Magnetic moments of Ho3Mn5Au4Cu2 (Pmmn)

The starting structure is that of Ce3Au6Sn5 (Pmmn), with Ce replaced by Ho, Sn replaced by Mn, and the Au on one of its sites replaced by Cu.

VASP relaxed the atoms and the lattice in PBE, with PBE PAW potentials (Mn_pv, Cu, Ho_3, Au), a 520 eV cutoff, Gaussian smearing of 0.1 eV and 6×2×3 k-points along the computed cell's own vectors. The spins are collinear and spin–orbit coupling is left out, so no moment has an orbital part. An atom's moment is the part within a sphere round it, so the atoms' moments needn't add up to the cell's. In a test, such moments on V to Ni lay typically 0.2 to 0.4 μB from measured ordered moments. In a test, a search of spin orders like the one below ended with antiparallel spins for three in four known antiferromagnets, and with parallel ones for seven in eight ferromagnets.

Computing times, on virtual CPUs of a shared Intel Xeon server
Method | k-points | Work | Runs | Total CPU time
PBE (VASP) | 6×2×3 | 1 cell of 28 atoms, relaxed | 10 | 28 h
A total includes any relaxation, mostly from another method's geometry, and further runs for band edges, spin states, other properties or references, whose cells and meshes can differ.

The 4f electrons of Ho are frozen in the core, as in Ho³⁺, so no computed moment includes theirs. By Hund's rules the free ion has 10 μB, from spin and orbit together, and a crystal's field can lower that. The PBE formation energy is against the pure elements, each relaxed by the same method, and has no fitted corrections. In a test on known compounds, such values lay typically 0.05 eV per atom from measured enthalpies, and over 0.18 in one case of ten. It doesn't show whether the crystal is stable against other compounds.

The crystal is orthorhombic (Pmmn). Its 28-atom cell in JSON:
{"lattice_angstrom": [[4.4161, 0.0, 0.0], [0.0, 13.1218, 0.0], [0.0, 0.0, 8.9392]], "species": ["Mn", "Mn", "Mn", "Mn", "Mn", "Mn", "Mn", "Mn", "Mn", "Mn", "Cu", "Cu", "Cu", "Cu", "Ho", "Ho", "Ho", "Ho", "Ho", "Ho", "Au", "Au", "Au", "Au", "Au", "Au", "Au", "Au"], "fractional": [[0.5, 0.643, 0.5153], [0.5, 0.357, 0.5153], [0.0, 0.857, 0.4847], [0.0, 0.143, 0.4847], [0.5, 0.8294, 0.8869], [0.5, 0.1706, 0.8869], [0.0, 0.6706, 0.1131], [0.0, 0.3294, 0.1131], [0.5, 0.5, 0.737], [0.0, 0.0, 0.263], [0.5, 0.833, 0.6133], [0.5, 0.167, 0.6133], [0.0, 0.667, 0.3867], [0.0, 0.333, 0.3867], [0.5, 0.5, 0.2485], [0.0, 0.0, 0.7515], [0.5, 0.8023, 0.2582], [0.5, 0.1977, 0.2582], [0.0, 0.6977, 0.7418], [0.0, 0.3023, 0.7418], [0.5, 0.6347, 0.9648], [0.5, 0.3653, 0.9648], [0.0, 0.8653, 0.0352], [0.0, 0.1347, 0.0352], [0.0, 0.5, 0.94], [0.5, 0.0, 0.06], [0.0, 0.5, 0.5507], [0.5, 0.0, 0.4493]]}

Spin moments in μB, without the 4f electrons of Ho, in the same order of atoms:
PBE: 3.47 3.47 3.47 3.47 3.63 3.63 3.63 3.63 3.59 3.59 0.09 0.09 0.09 0.09 −0.24 −0.24 −0.20 −0.20 −0.20 −0.20 0.06 0.06 0.06 0.06 0.04 0.04 0.02 0.02

Property | Method and value
Net spin moment of the 28-atom cell, without the 4f electrons of Ho | PBE gives 35.64 μB
Formation energy | PBE gives −0.136 eV/atom
Volume | PBE gives 18.50 Å³ per atom

In PBE the state given has parallel spins, and no gap or one of under 0.1 eV. Its spins started with sizes of 4 μB on Mn. The crystal was first relaxed from a start with parallel spins, and two other patterns of signs were then tried at that geometry. The first state is the one given. The nearest other had antiparallel spins that cancel, and lay 28 meV per atom of Mn above it. An order that wasn't tried may lie lower. The relaxation kept the symmetry of the atoms and their starting spins. Any distortions of under 0.02 Å were then averaged out.